Relaxed structures: BaZrO3

Hydrostatic pressure was applied to BaZrO3. The atoms and the lattice relaxed at each pressure.

BaZrO3 (Pm-3m), at 12 GPa, relaxed in PBE (Quantum ESPRESSO):
{"group": "Pm-3m", "cell": {"a": 4.135}, "sites": [["Ba", "1a", 0, 0, 0], ["O", "3c", 0, 0.5, 0.5], ["Zr", "1b", 0.5, 0.5, 0.5]]}
